Relaxed structures: GaP

In GaP, one Ga atom in 18 was replaced by Si, Zn or Ge. All runs used one cell of 36 atoms, in which the atoms and the lattice relaxed.

Si substituting for Ga in GaP (P63mc), 1 in 18, relaxed in PBEsol (VASP):
{"group": "R3m", "cell": {"a": 11.506, "c": 18.84}, "sites": [["Ga", "3a", 0, 0, 0.3888], ["Ga", "3a", 0, 0, 0.7228], ["Ga", "9b", 0.2208, 0.1104, 0.2216], ["Ga", "9b", 0.2216, 0.1108, 0.5556], ["Ga", "9b", 0.2217, 0.4433, 0.5573], ["Ga", "18c", 0, 0.3321, 0.3886], ["P", "3a", 0, 0, 0.2638], ["P", "3a", 0, 0, 0.5979], ["P", "3a", 0, 0, 0.9353], ["P", "9b", 0.2167, 0.1084, 0.0953], ["P", "9b", 0.2213, 0.1107, 0.7653], ["P", "9b", 0.2217, 0.1108, 0.4308], ["P", "18c", 0.0002, 0.3324, 0.2636], ["Si", "3a", 0, 0, 0.0567]]}

Zn substituting for Ga in GaP (P63mc), 1 in 18, relaxed in PBEsol (VASP):
{"group": "R3m", "cell": {"a": 11.465, "c": 18.987}, "sites": [["Ga", "3a", 0, 0, 0.3884], ["Ga", "3a", 0, 0, 0.7221], ["Ga", "9b", 0.2196, 0.1098, 0.8881], ["Ga", "9b", 0.2216, 0.4433, 0.8881], ["Ga", "9b", 0.222, 0.4439, 0.222], ["Ga", "18c", 0.0025, 0.3343, 0.7224], ["P", "3a", 0, 0, 0.2643], ["P", "3a", 0, 0, 0.5976], ["P", "3a", 0, 0, 0.932], ["P", "9b", 0.2202, 0.1101, 0.0981], ["P", "9b", 0.2219, 0.4438, 0.4307], ["P", "9b", 0.222, 0.444, 0.0976], ["P", "18c", 0.0009, 0.3338, 0.5981], ["Zn", "3a", 0, 0, 0.0548]]}

Ge substituting for Ga in GaP (P63mc), 1 in 18, relaxed in PBEsol (VASP):
{"group": "R3m", "cell": {"a": 11.529, "c": 18.896}, "sites": [["Ga", "3a", 0, 0, 0.3883], ["Ga", "3a", 0, 0, 0.7226], ["Ga", "9b", 0.2215, 0.4431, 0.5564], ["Ga", "9b", 0.2217, 0.1108, 0.5555], ["Ga", "9b", 0.222, 0.4439, 0.8891], ["Ga", "18c", 0.0009, 0.3352, 0.0553], ["Ge", "3a", 0, 0, 0.0574], ["P", "3a", 0, 0, 0.263], ["P", "3a", 0, 0, 0.5977], ["P", "3a", 0, 0, 0.931], ["P", "9b", 0.2204, 0.4407, 0.7639], ["P", "9b", 0.2218, 0.1109, 0.4306], ["P", "9b", 0.2218, 0.1109, 0.7648], ["P", "18c", 0.0001, 0.334, 0.9306]]}
